Relaxed structures: SiC

In SiC, every Si atom was replaced by Ti, Mo, Sn or Ta. Each began in the structure of SiC, and the atoms and the lattice relaxed within its symmetry.

MoC (P63/mmc), relaxed in PBEsol (VASP):
{"group": "P6_3/mmc", "cell": {"a": 3.562, "c": 4.284}, "sites": [["C", "2d", "1/3", "2/3", 0.75], ["Mo", "2c", "1/3", "2/3", 0.25]]}
